Relaxed structures: SrTe

A uniaxial stress strained SrTe along [111]. Positive strain is tensile. The atoms and the rest of the lattice relaxed, so that the only stress is the imposed one.

SrTe (Fm-3m), relaxed in PBE (VASP):
{"group": "Fm-3m", "cell": {"a": 6.723}, "sites": [["Sr", "4a", 0, 0, 0], ["Te", "4b", 0, 0, 0.5]]}

SrTe (Fm-3m), -1% uniaxial strain along [111], relaxed in PBE (VASP):
{"group": "R-3m", "cell": {"a": 4.769, "c": 11.529}, "sites": [["Sr", "3a", 0, 0, 0], ["Te", "3b", 0, 0, 0.5]]}

SrTe (Fm-3m), -1% uniaxial strain along [111], relaxed in PBEsol (GPAW):
{"group": "R-3m", "cell": {"a": 4.688, "c": 11.332}, "sites": [["Sr", "3a", 0, 0, 0], ["Te", "3b", 0, 0, 0.5]]}

SrTe (Fm-3m), -1% uniaxial strain along [111], relaxed in r2SCAN (GPAW):
{"group": "R-3m", "cell": {"a": 4.754, "c": 11.493}, "sites": [["Sr", "3a", 0, 0, 0], ["Te", "3b", 0, 0, 0.5]]}

SrTe (Fm-3m), +1% uniaxial strain along [111], relaxed in PBE (VASP):
{"group": "R-3m", "cell": {"a": 4.74, "c": 11.762}, "sites": [["Sr", "3a", 0, 0, 0], ["Te", "3b", 0, 0, 0.5]]}

SrTe (Fm-3m), +1% uniaxial strain along [111], relaxed in PBEsol (GPAW):
{"group": "R-3m", "cell": {"a": 4.658, "c": 11.561}, "sites": [["Sr", "3a", 0, 0, 0], ["Te", "3b", 0, 0, 0.5]]}

SrTe (Fm-3m), +1% uniaxial strain along [111], relaxed in r2SCAN (GPAW):
{"group": "R-3m", "cell": {"a": 4.726, "c": 11.726}, "sites": [["Sr", "3a", 0, 0, 0], ["Te", "3b", 0, 0, 0.5]]}

SrTe (Fm-3m), +2% uniaxial strain along [111], relaxed in PBE (VASP):
{"group": "R-3m", "cell": {"a": 4.726, "c": 11.878}, "sites": [["Sr", "3a", 0, 0, 0], ["Te", "3b", 0, 0, 0.5]]}

SrTe (Fm-3m), +2% uniaxial strain along [111], relaxed in PBEsol (GPAW):
{"group": "R-3m", "cell": {"a": 4.644, "c": 11.676}, "sites": [["Sr", "3a", 0, 0, 0], ["Te", "3b", 0, 0, 0.5]]}

SrTe (Fm-3m), +2% uniaxial strain along [111], relaxed in r2SCAN (GPAW):
{"group": "R-3m", "cell": {"a": 4.712, "c": 11.842}, "sites": [["Sr", "3a", 0, 0, 0], ["Te", "3b", 0, 0, 0.5]]}

SrTe (Fm-3m), +2% uniaxial strain along [111], other dimensions held, relaxed in PBE (VASP):
{"group": "R-3m", "cell": {"a": 4.754, "c": 11.878}, "sites": [["Sr", "3a", 0, 0, 0], ["Te", "3b", 0, 0, 0.5]]}

SrTe (Fm-3m), +2% uniaxial strain along [111], other dimensions held, relaxed in PBEsol (GPAW):
{"group": "R-3m", "cell": {"a": 4.673, "c": 11.676}, "sites": [["Sr", "3a", 0, 0, 0], ["Te", "3b", 0, 0, 0.5]]}

SrTe (Fm-3m), +2% uniaxial strain along [111], other dimensions held, relaxed in r2SCAN (GPAW):
{"group": "R-3m", "cell": {"a": 4.74, "c": 11.842}, "sites": [["Sr", "3a", 0, 0, 0], ["Te", "3b", 0, 0, 0.5]]}
